Fe3Se3S (R-3m)

This crystal was modelled from In3S4 (Fd-3m) by replacing 75% of the S by Se in an ordered pattern, then replacing In by Fe.

How was it computed?
We optimised the atoms and lattice with plane-wave r2SCAN in our DFT code, keeping the symmetry. We then ran PBEsol+SOC (VASP) on the result. For comparison we relaxed it with the hybrid HSE06 (our DFT code).

Computing times, on virtual CPUs of a shared AMD EPYC server
Method | k-points | One run
r2SCAN (our DFT code) | 5×5×5 | 3.2 min on 2 CPUs
PBEsol+SOC (VASP) | 5×5×5 | not given
SCAN (VASP) | 5×5×5 | not given
HSE06 (our DFT code) | 5×5×5 | 3.5 min on 16 CPUs
One run is the wall time to compute the 14-atom cell from scratch, at fixed geometry with those k-points, plus any analysis of its bands, orbitals and charges, which differs between methods.

A machine-learned potential finds that this structure, once disturbed, distorts and gains at least 9 meV per atom. r2SCAN: This metal's shear constants change too much with the k-mesh or smearing to give. r2SCAN tends to overstate a metal's moments. The formation energy's elemental references include the S8 molecule. HSE06 tends to make a metal's bands too wide and its moments too large, so a GGA is often nearer to measurement. The spins were started parallel, and another order may lie lower.

Where are the atoms?
The crystal is trigonal, R-3m (No. 166, hexagonal axes), with a = 7.234 Å, c = 17.872 Å. Its sites are Se 18h (0.1742, 0.3485, 0.0832); S 6c (0, 0, 0.2653); Fe 6c (0, 0, 0.1385), 9e (0, 1/2, 0), 3b (0, 0, 1/2).

What is known of its stability?
At 0 K, PBEsol in our DFT code finds it unstable, with imaginary vibration at the zone centre (down to 83i cm⁻¹).

What does the calculation predict?
Property | Method and value
Formation energy (eV/atom) | r2SCAN gives −0.251
Spin moment per atom (μB) | r2SCAN gives 1.37, HSE06 gives 1.71, PBEsol+SOC gives 0.96
Volume per atom (Å³) | r2SCAN gives 19.29
Bulk modulus (GPa) | r2SCAN gives 51

It has no band gap in r2SCAN, and the states at the Fermi level are mainly Fe d. It has none in HSE06 either. The machine-learned potential SevenNet-0 disagrees on the volume per atom, giving 17.40 Å³. LDA in the program GPAW has no result, as it didn't converge within the allowed steps.